Relaxed structures: Sr3As2

In Sr3As2, a fraction x of the Sr atoms was replaced by Ba. Every composition used one cell of 5 atoms with 3 of these sites, and the atoms and the lattice relaxed.

Sr3As2 (P-3m1), relaxed in LDA (our DFT code):
{"group": "P-3m1", "cell": {"a": 5.161, "c": 6.574}, "sites": [["As", "2d", "1/3", "2/3", 0.7865], ["Sr", "1a", 0, 0, 0], ["Sr", "2d", "1/3", "2/3", 0.3109]]}

Sr3As2 (P-3m1), relaxed in N12 (VASP):
{"group": "P-3m1", "cell": {"a": 5.216, "c": 6.703}, "sites": [["As", "2d", "1/3", "2/3", 0.7862], ["Sr", "1a", 0, 0, 0], ["Sr", "2d", "1/3", "2/3", 0.3134]]}

Sr3As2 (P-3m1), relaxed in r2SCAN0 (our DFT code) (doubtful: it relaxed to a cell whose proportions differ from the given one's by over 8%):
{"group": "P-3m1", "cell": {"a": 5.113, "c": 7.4}, "sites": [["As", "2d", "1/3", "2/3", 0.7738], ["Sr", "1a", 0, 0, 0], ["Sr", "2d", "1/3", "2/3", 0.3335]]}

Sr3As2 (P-3m1), relaxed in WC (SIESTA):
{"group": "P-3m1", "cell": {"a": 5.131, "c": 7.071}, "sites": [["As", "2d", "1/3", "2/3", 0.7806], ["Sr", "1a", 0, 0, 0], ["Sr", "2d", "1/3", "2/3", 0.3266]]}

BaSr2As2 (P-3m1), relaxed in LDA (our DFT code):
{"group": "P-3m1", "cell": {"a": 5.07, "c": 7.528}, "sites": [["As", "2d", "1/3", "2/3", 0.764], ["Ba", "1a", 0, 0, 0], ["Sr", "2d", "1/3", "2/3", 0.3444]]}

BaSr2As2 (P-3m1), relaxed in N12 (VASP):
{"group": "P-3m1", "cell": {"a": 5.072, "c": 7.934}, "sites": [["As", "2d", "1/3", "2/3", 0.7593], ["Ba", "1a", 0, 0, 0], ["Sr", "2d", "1/3", "2/3", 0.352]]}

BaSr2As2 (P-3m1), relaxed in r2SCAN (our DFT code):
{"group": "P-3m1", "cell": {"a": 5.122, "c": 8.035}, "sites": [["As", "2d", "1/3", "2/3", 0.7571], ["Ba", "1a", 0, 0, 0], ["Sr", "2d", "1/3", "2/3", 0.3512]]}

BaSr2As2 (P-3m1), relaxed in r2SCAN0 (our DFT code):
{"group": "P-3m1", "cell": {"a": 5.115, "c": 8.035}, "sites": [["As", "2d", "1/3", "2/3", 0.7569], ["Ba", "1a", 0, 0, 0], ["Sr", "2d", "1/3", "2/3", 0.3512]]}

BaSr2As2 (P-3m1), relaxed in HSE06 (our DFT code):
{"group": "P-3m1", "cell": {"a": 5.118, "c": 8.052}, "sites": [["As", "2d", "1/3", "2/3", 0.7576], ["Ba", "1a", 0, 0, 0], ["Sr", "2d", "1/3", "2/3", 0.3512]]}

BaSr2As2 (P-3m1), relaxed in WC (SIESTA):
{"group": "P-3m1", "cell": {"a": 5.062, "c": 7.955}, "sites": [["As", "2d", "1/3", "2/3", 0.7608], ["Ba", "1a", 0, 0, 0], ["Sr", "2d", "1/3", "2/3", 0.3518]]}

Ba2SrAs2 (P-3m1), relaxed in N12 (VASP):
{"group": "P-3m1", "cell": {"a": 5.433, "c": 6.914}, "sites": [["As", "2d", "1/3", "2/3", 0.7953], ["Ba", "2d", "1/3", "2/3", 0.2978], ["Sr", "1a", 0, 0, 0]]}

Ba2SrAs2 (P-3m1), relaxed in WC (SIESTA):
{"group": "P-3m1", "cell": {"a": 5.412, "c": 6.98}, "sites": [["As", "2d", "1/3", "2/3", 0.7949], ["Ba", "2d", "1/3", "2/3", 0.3035], ["Sr", "1a", 0, 0, 0]]}

Ba3As2 (P-3m1), relaxed in N12 (VASP):
{"group": "P-3m1", "cell": {"a": 5.551, "c": 6.882}, "sites": [["As", "2d", "1/3", "2/3", 0.7864], ["Ba", "1a", 0, 0, 0], ["Ba", "2d", "1/3", "2/3", 0.2973]]}

Ba3As2 (P-3m1), relaxed in r2SCAN0 (our DFT code):
{"group": "P-3m1", "cell": {"a": 5.571, "c": 7.086}, "sites": [["As", "2d", "1/3", "2/3", 0.7833], ["Ba", "1a", 0, 0, 0], ["Ba", "2d", "1/3", "2/3", 0.3047]]}
